Relaxed structures: MgGeO3

In MgGeO3, a fraction x of the Mg atoms was replaced by Zn. Every composition used one cell of 10 atoms with 2 of these sites, and the atoms and the lattice relaxed.

MgZnGe2O6 (Cm), relaxed in PBEsol (GPAW) (doubtful):
{"group": "Cm", "cell": {"a": 12.774, "b": 3.045, "c": 5.819, "beta": 101.85}, "sites": [["Ge", "2a", 0.096, 0, 0.7985], ["Ge", "2a", 0.4053, 0.5, 0.203], ["Mg", "2a", 0.1601, 0.5, 0.3212], ["O", "2a", 0.0147, 0.5, 0.7474], ["O", "2a", 0.1576, 0, 0.0936], ["O", "2a", 0.1695, 0, 0.5719], ["O", "2a", 0.3288, 0.5, 0.4245], ["O", "2a", 0.3414, 0.5, 0.9073], ["O", "2a", 0.4865, 0, 0.2516], ["Zn", "2a", 0.3401, 0, 0.681]]}

ZnGeO3 (C2/m), relaxed in PBEsol (GPAW) (doubtful):
{"group": "C2/m", "cell": {"a": 12.905, "b": 3.04, "c": 5.809, "beta": 101.63}, "sites": [["Ge", "4i", 0.0953, 0, 0.7971], ["O", "4i", 0.0151, 0.5, 0.7493], ["O", "4i", 0.1591, 0, 0.0926], ["O", "4i", 0.1704, 0, 0.5726], ["Zn", "4i", 0.1609, 0.5, 0.3188]]}
